Relaxed structures: MnTe

In MnTe, one Te atom in 16 was replaced by Se, Sb or Bi. All runs used one cell of 32 atoms, in which the atoms and the lattice relaxed.

MnTe (I-4m2), spin-polarized, relaxed in PBEsol (our DFT code):
{"group": "I-4m2", "cell": {"a": 4.386, "c": 6.009}, "sites": [["Mn", "2a", 0, 0, 0], ["Te", "2d", 0, 0.5, 0.75]]}

MnTe (I-4m2), spin-polarized, relaxed in HSEsol (our DFT code):
{"group": "I-4m2", "cell": {"a": 4.478, "c": 6.239}, "sites": [["Mn", "2a", 0, 0, 0], ["Te", "2d", 0, 0.5, 0.75]]}

Se substituting for Te in MnTe (I-4m2), 1 in 16, spin-polarized, relaxed in PBEsol (our DFT code):
{"group": "Fmm2", "cell": {"a": 17.471, "b": 17.475, "c": 11.931}, "sites": [["Mn", "8c", 0, 0.1175, 0.1347], ["Mn", "8c", 0, 0.1258, 0.6249], ["Mn", "8d", 0.1175, 0, 0.3653], ["Mn", "8d", 0.1258, 0, 0.8751], ["Mn", "16e", 0.1247, 0.2497, 0.8764], ["Mn", "16e", 0.2497, 0.1247, 0.6237], ["Se", "4a", 0, 0, 0.2499], ["Te", "4a", 0, 0, 0.75], ["Te", "8b", 0.25, 0.25, 0.25], ["Te", "8c", 0, 0.2482, 0.2493], ["Te", "8d", 0.2483, 0, 0.2506], ["Te", "16e", 0.1228, 0.1244, 0.0026], ["Te", "16e", 0.1244, 0.1228, 0.4973]]}

Se substituting for Te in MnTe (I-4m2), 1 in 16, spin-polarized, relaxed in HSE06 (our DFT code):
{"group": "Fmm2", "cell": {"a": 18.027, "b": 18.028, "c": 12.593}, "sites": [["Mn", "8c", 0, 0.1178, 0.8828], ["Mn", "8c", 0, 0.126, 0.3751], ["Mn", "8d", 0.1179, 0, 0.1173], ["Mn", "8d", 0.126, 0, 0.6249], ["Mn", "16e", 0.1246, 0.2494, 0.6261], ["Mn", "16e", 0.2495, 0.1246, 0.3739], ["Se", "4a", 0, 0, 0.0001], ["Te", "4a", 0, 0, 0.4999], ["Te", "8b", 0.25, 0.25, 0.5], ["Te", "8c", 0, 0.2479, 0.9995], ["Te", "8d", 0.2479, 0, 0.0005], ["Te", "16e", 0.1234, 0.1242, 0.7523], ["Te", "16e", 0.1242, 0.1235, 0.2476]]}

Se substituting for Te in MnTe (I-4m2), 1 in 16, spin-polarized, relaxed in HSEsol (our DFT code):
{"group": "Fmm2", "cell": {"a": 17.827, "b": 17.827, "c": 12.413}, "sites": [["Mn", "8c", 0, 0.1177, 0.8831], ["Mn", "8c", 0, 0.126, 0.3751], ["Mn", "8d", 0.1177, 0, 0.117], ["Mn", "8d", 0.126, 0, 0.6249], ["Mn", "16e", 0.1246, 0.2494, 0.6262], ["Mn", "16e", 0.2494, 0.1246, 0.3738], ["Se", "4a", 0, 0, 0], ["Te", "4a", 0, 0, 0.5], ["Te", "8b", 0.25, 0.25, 0.5], ["Te", "8c", 0, 0.2479, 0.9994], ["Te", "8d", 0.2479, 0, 0.0005], ["Te", "16e", 0.1233, 0.1242, 0.7525], ["Te", "16e", 0.1242, 0.1234, 0.2475]]}

Sb substituting for Te in MnTe (I-4m2), 1 in 16, spin-polarized, relaxed in PBEsol (our DFT code):
{"group": "Fmm2", "cell": {"a": 17.377, "b": 17.435, "c": 12.143}, "sites": [["Mn", "8c", 0, 0.1229, 0.1218], ["Mn", "8c", 0, 0.1268, 0.6285], ["Mn", "8d", 0.1221, 0, 0.3785], ["Mn", "8d", 0.1273, 0, 0.8719], ["Mn", "16e", 0.125, 0.2494, 0.3754], ["Mn", "16e", 0.2494, 0.1251, 0.125], ["Sb", "4a", 0, 0, 0.2496], ["Te", "4a", 0, 0, 0.7503], ["Te", "8b", 0.25, 0.25, 0.2499], ["Te", "8c", 0, 0.2465, 0.2492], ["Te", "8d", 0.2457, 0, 0.2506], ["Te", "16e", 0.1244, 0.1254, 0.502], ["Te", "16e", 0.1256, 0.1244, 0.9975]]}

Bi substituting for Te in MnTe (I-4m2), 1 in 16, spin-polarized, relaxed in PBEsol (our DFT code):
{"group": "Fmm2", "cell": {"a": 17.423, "b": 17.475, "c": 12.151}, "sites": [["Bi", "4a", 0, 0, 0.2497], ["Mn", "8c", 0, 0.1264, 0.1175], ["Mn", "8c", 0, 0.1267, 0.6291], ["Mn", "8d", 0.1258, 0, 0.3829], ["Mn", "8d", 0.1272, 0, 0.8713], ["Mn", "16e", 0.1252, 0.2497, 0.3751], ["Mn", "16e", 0.2497, 0.1253, 0.1252], ["Te", "4a", 0, 0, 0.7502], ["Te", "8b", 0.25, 0.25, 0.2499], ["Te", "8c", 0, 0.2469, 0.2499], ["Te", "8d", 0.2462, 0, 0.2498], ["Te", "16e", 0.1242, 0.1265, 0.5027], ["Te", "16e", 0.1266, 0.1242, 0.9968]]}

Bi substituting for Te in MnTe (I-4m2), 1 in 16, spin-polarized, relaxed in r2SCAN (VASP) (doubtful):
{"group": "Fmm2", "cell": {"a": 17.658, "b": 18.065, "c": 12.643}, "sites": [["Bi", "4a", 0, 0, 0.2439], ["Mn", "8c", 0, 0.1248, 0.6292], ["Mn", "8c", 0, 0.1289, 0.1198], ["Mn", "8d", 0.1218, 0, 0.3848], ["Mn", "8d", 0.1284, 0, 0.8735], ["Mn", "16e", 0.1252, 0.2489, 0.3754], ["Mn", "16e", 0.2483, 0.1252, 0.1264], ["Te", "4a", 0, 0, 0.7515], ["Te", "8b", 0.25, 0.25, 0.2483], ["Te", "8c", 0, 0.2498, 0.7493], ["Te", "8d", 0.2427, 0, 0.2501], ["Te", "16e", 0.1248, 0.126, 0.5022], ["Te", "16e", 0.1263, 0.1253, 0.9947]]}
